Relaxed structures: Ga5Al2As5Sb2

In Ga5Al2As5Sb2, every As atom was replaced by N or P. Each began in the structure of Ga5Al2As5Sb2, and the atoms and the lattice relaxed within its symmetry.

Ga5Al2N5Sb2 (R3m), unstable to distortion according to a learned potential, relaxed in PBEsol (VASP):
{"group": "R3m", "cell": {"a": 3.141, "c": 74.093}, "sites": [["Al", "3a", 0, 0, 0.1462], ["Al", "3a", 0, 0, 0.2951], ["Ga", "3a", 0, 0, 0.4451], ["Ga", "3a", 0, 0, 0.5496], ["Ga", "3a", 0, 0, 0.7427], ["Ga", "3a", 0, 0, 0.8474], ["Ga", "3a", 0, 0, 0.9967], ["N", "3a", 0, 0, 0.1718], ["N", "3a", 0, 0, 0.3206], ["N", "3a", 0, 0, 0.4716], ["N", "3a", 0, 0, 0.7696], ["N", "3a", 0, 0, 0.8738], ["Sb", "3a", 0, 0, 0.0333], ["Sb", "3a", 0, 0, 0.5863]]}

Ga5Al2P5Sb2 (R3m), relaxed in PBEsol (VASP):
{"group": "R3m", "cell": {"a": 3.987, "c": 68.691}, "sites": [["Al", "3a", 0, 0, 0.1428], ["Al", "3a", 0, 0, 0.2874], ["Ga", "3a", 0, 0, 0.4311], ["Ga", "3a", 0, 0, 0.5661], ["Ga", "3a", 0, 0, 0.7198], ["Ga", "3a", 0, 0, 0.8546], ["Ga", "3a", 0, 0, 0.999], ["P", "3a", 0, 0, 0.1773], ["P", "3a", 0, 0, 0.3218], ["P", "3a", 0, 0, 0.4656], ["P", "3a", 0, 0, 0.7538], ["P", "3a", 0, 0, 0.889], ["Sb", "3a", 0, 0, 0.0374], ["Sb", "3a", 0, 0, 0.6044]]}

Ga5Al2P5Sb2 (R3m), held on the lattice of Ga5Al2As5Sb2, relaxed in r2SCAN (VASP):
{"group": "R3m", "cell": {"a": 4.112, "c": 70.541}, "sites": [["Al", "3a", 0, 0, 0.7128], ["Al", "3a", 0, 0, 0.8572], ["Ga", "3a", 0, 0, 0.001], ["Ga", "3a", 0, 0, 0.1453], ["Ga", "3a", 0, 0, 0.2805], ["Ga", "3a", 0, 0, 0.4336], ["Ga", "3a", 0, 0, 0.5689], ["P", "3a", 0, 0, 0.111], ["P", "3a", 0, 0, 0.2465], ["P", "3a", 0, 0, 0.5345], ["P", "3a", 0, 0, 0.6785], ["P", "3a", 0, 0, 0.8229], ["Sb", "3a", 0, 0, 0.395], ["Sb", "3a", 0, 0, 0.9623]]}

Ga5Al2P5Sb2 (R3m), held on the lattice of Ga5Al2As5Sb2, relaxed in PBEsol (VASP):
{"group": "R3m", "cell": {"a": 4.106, "c": 70.463}, "sites": [["Al", "3a", 0, 0, 0.7128], ["Al", "3a", 0, 0, 0.8571], ["Ga", "3a", 0, 0, 0.0011], ["Ga", "3a", 0, 0, 0.1454], ["Ga", "3a", 0, 0, 0.2803], ["Ga", "3a", 0, 0, 0.4339], ["Ga", "3a", 0, 0, 0.5689], ["P", "3a", 0, 0, 0.111], ["P", "3a", 0, 0, 0.2463], ["P", "3a", 0, 0, 0.5344], ["P", "3a", 0, 0, 0.6784], ["P", "3a", 0, 0, 0.8228], ["Sb", "3a", 0, 0, 0.3952], ["Sb", "3a", 0, 0, 0.9624]]}
